Crystal record: BaPb2GaO4F (I4/mcm)

BaPb2GaO4F was built from BaSr2GaO4F (I4/mcm) by replacing Sr by Pb.

VASP relaxed the cell in HSE06, with PBE PAW potentials (O, F, Ga_d, Ba_sv_GW, Pb_d), a 520 eV cutoff, Gaussian smearing of 0.02 eV, 25% exact exchange screened at 0.2 1/Å, and energies, forces and stresses corrected to twice the k-points along each axis by r2SCAN's change. A copy was also relaxed with r2SCAN (VASP).

Computing times, on virtual CPUs of a shared AMD EPYC server
Method | k-points | One run
HSE06 (VASP) | 2×2×2 | not given
r2SCAN (VASP) | 4×4×4 | not given
SCAN (GPAW) | 4×4×4 | 9.6 min on 8 CPUs
HLE17 (VASP) | 4×4×4 | not given
DD-PBE0 (VASP) | 2×2×2 | not given
One run is the wall time to compute the 18-atom cell from scratch, at fixed geometry with those k-points, plus any analysis of its bands, orbitals and charges, which differs between methods. One run of DD-PBE0 (VASP) leaves out the run for its permittivity. Semilocal runs correct the energies, forces and stresses of HSE06 (VASP) for a coarse k-mesh, and a single run's time leaves them out.

A machine-learned potential finds that this structure, once disturbed, distorts and gains at least 41 meV per atom. Spin-orbit coupling is left out of the properties listed below, though the crystal holds Pb. The HSE06 k-mesh is coarse, which can put its gap about 0.1 eV off.

The crystal is tetragonal (I4/mcm). Its primitive cell in POSCAR format:
BaPb2GaO4F
1.0
-3.4983 3.4983 5.7515
3.4983 -3.4983 5.7515
3.4983 3.4983 -5.7515
O F Ga Pb Ba
8 2 2 4 2
Direct
0.9988 0.4988 0.7917
0.0012 0.5012 0.2083
0.4988 0.7071 0.5
0.5012 0.2929 0.5
0.7071 0.2071 0.2083
0.2929 0.7929 0.7917
0.2071 0.9988 0.5
0.7929 0.0012 0.5
0 0 0
0.5 0.5 0
0.75 0.25 0.5
0.25 0.75 0.5
0.6726 0.1726 0.8452
0.3274 0.8274 0.1548
0.1726 0.3274 0.5
0.8274 0.6726 0.5
0.25 0.25 0
0.75 0.75 0

Property | HSE06 | r2SCAN
Band gap (eV) | 3.15 | 2.44
Formation energy (eV/atom) | −1.906 | −2.100
Volume per atom (Å³) | 15.64 | 15.65
Harmonic-mean electron mass (m_e) | n/a | 0.334

In HSE06 the gap is direct; the valence edge is mainly O p; the conduction edge is mainly Pb p and O s.

At 0 K, the machine-learned potential SevenNet-l3i5+D3(BJ) finds it unstable, with imaginary vibration at the zone centre (down to 54i cm⁻¹).